Relaxed structures: CO2

In CO2 at 0.5 GPa, every O atom was replaced by S or Se. Each began in the structure of CO2, and the atoms and the lattice relaxed at 0.5 GPa within its symmetry.

CO2 (P42/mnm), at 0.5 GPa, relaxed in r2SCAN+D3(BJ) (our DFT code) (doubtful):
{"group": "P4_2/mnm", "cell": {"a": 4.173, "c": 4.592}, "sites": [["C", "2b", 0, 0, 0.5], ["O", "4g", 0.1965, 0.1965, 0.5]]}

CO2 (P42/mnm), at 0.5 GPa, relaxed in rVV10 (our DFT code):
{"group": "P4_2/mnm", "cell": {"a": 4.174, "c": 4.602}, "sites": [["C", "2b", 0, 0, 0.5], ["O", "4g", 0.1985, 0.1985, 0.5]]}

CO2 (P42/mnm), at 0.5 GPa, relaxed in PBEsol+D3(BJ) (Quantum ESPRESSO):
{"group": "P4_2/mnm", "cell": {"a": 4.227, "c": 4.549}, "sites": [["C", "2b", 0, 0, 0.5], ["O", "4g", 0.1954, 0.1954, 0.5]]}

CO2 (P42/mnm), at 0.5 GPa, relaxed in HSE06+D3 (VASP):
{"group": "P4_2/mnm", "cell": {"a": 4.252, "c": 4.746}, "sites": [["C", "2b", 0, 0, 0.5], ["O", "4g", 0.1932, 0.1932, 0.5]]}

CS2 (P42/mnm), at 0.5 GPa, relaxed in r2SCAN+D3(BJ) (our DFT code):
{"group": "P4_2/mnm", "cell": {"a": 5.116, "c": 5.74}, "sites": [["C", "2b", 0, 0, 0.5], ["S", "4g", 0.2142, 0.2142, 0.5]]}

CS2 (P42/mnm), at 0.5 GPa, relaxed in rVV10 (our DFT code):
{"group": "P4_2/mnm", "cell": {"a": 5.064, "c": 5.712}, "sites": [["C", "2b", 0, 0, 0.5], ["S", "4g", 0.2182, 0.2182, 0.5]]}

CS2 (P42/mnm), at 0.5 GPa, relaxed in PBEsol+D3(BJ) (Quantum ESPRESSO):
{"group": "P4_2/mnm", "cell": {"a": 4.938, "c": 5.531}, "sites": [["C", "2b", 0, 0, 0.5], ["S", "4g", 0.2226, 0.2226, 0.5]]}

CS2 (P42/mnm), at 0.5 GPa, relaxed in LDA (CP2K):
{"group": "P4_2/mnm", "cell": {"a": 4.928, "c": 5.434}, "sites": [["C", "2b", 0, 0, 0.5], ["S", "4g", 0.2224, 0.2224, 0.5]]}

CSe2 (P42/mnm), at 0.5 GPa, relaxed in r2SCAN+D3(BJ) (our DFT code):
{"group": "P4_2/mnm", "cell": {"a": 5.398, "c": 5.865}, "sites": [["C", "2b", 0, 0, 0.5], ["Se", "4g", 0.2211, 0.2211, 0.5]]}

CSe2 (P42/mnm), at 0.5 GPa, relaxed in rVV10 (our DFT code):
{"group": "P4_2/mnm", "cell": {"a": 5.373, "c": 5.786}, "sites": [["C", "2b", 0, 0, 0.5], ["Se", "4g", 0.2251, 0.2251, 0.5]]}

CSe2 (P42/mnm), at 0.5 GPa, relaxed in PBEsol+D3(BJ) (Quantum ESPRESSO):
{"group": "P4_2/mnm", "cell": {"a": 5.179, "c": 5.552}, "sites": [["C", "2b", 0, 0, 0.5], ["Se", "4g", 0.2315, 0.2315, 0.5]]}

CSe2 (P42/mnm), at 0.5 GPa, relaxed in LDA (CP2K):
{"group": "P4_2/mnm", "cell": {"a": 5.327, "c": 5.413}, "sites": [["C", "2b", 0, 0, 0.5], ["Se", "4g", 0.2242, 0.2242, 0.5]]}
